Computed properties of LaY5C3Se3 (Cm)

This crystal was built from Y2CSe (R-3m) by replacing 16.7% of the Y by La in an ordered pattern.

Method
The geometry is from r2SCAN (500 eV cutoff) under symmetry constraints. Values from the hybrid HSE06 and PBEsol follow a separate relaxation.

Computing times, on virtual CPUs of a shared AMD EPYC server
Method | k-points | One run
r2SCAN | 6×6×5 | 2.7 min on 1 CPU
PBEsol | 6×6×5 | 2.4 min on 1 CPU
r2SCAN+SOC | 6×6×5 | 1.9 min on 4 CPUs
HSEsol | 6×6×5 | 1.7 min on 8 CPUs
HSE06 | 6×6×5 | 1.7 min on 8 CPUs
One run is the wall time to compute the 12-atom cell from scratch, at fixed geometry with those k-points, plus any analysis of its bands, orbitals and charges, which differs between methods.

The formation energy's elemental references include diamond-cubic C. The density of states is a broadened average over interpolated bands, and can be 20% or more from the value at the Fermi level itself.

Structure
The crystal is monoclinic (Cm). Its primitive cell in fractional coordinates:
a, b, c = 6.612, 6.612, 7.011 Å; α, β, γ = 99.06°, 80.94°, 60.02°
C 0.9924 0.0076 0.9961
C 0.3342 0.323 0.998
C 0.677 0.6658 0.998
Se 0.5073 0.4927 0.5075
Se 0.8215 0.8356 0.5061
Se 0.1644 0.1785 0.5061
La 0.2642 0.7358 0.2106
Y 0.6003 0.0655 0.1965
Y 0.9345 0.3997 0.1965
Y 0.3993 0.9337 0.795
Y 0.7386 0.2614 0.7948
Y 0.0663 0.6007 0.795

Stability
At 0 K, PBEsol finds no imaginary vibration at the zone centre. Its r2SCAN energy of mixing from Y2CSe and La2CSe in the R-3m structure is +19 meV/atom.

Properties
Property | Method and value
Band gap (eV) | r2SCAN gives 0.20, HSE06 gives 0.44, PBEsol gives 0.00
Formation energy (eV/atom) | r2SCAN gives −1.407, HSE06 gives −1.332, PBEsol gives −1.179
Volume per atom (Å³) | r2SCAN gives 21.00, HSE06 gives 20.83, PBEsol gives 20.24
Bulk modulus (GPa) | r2SCAN gives 98, PBEsol gives 100
Density of states within 0.4 eV of E_F (states/eV per atom) | PBEsol gives 0.23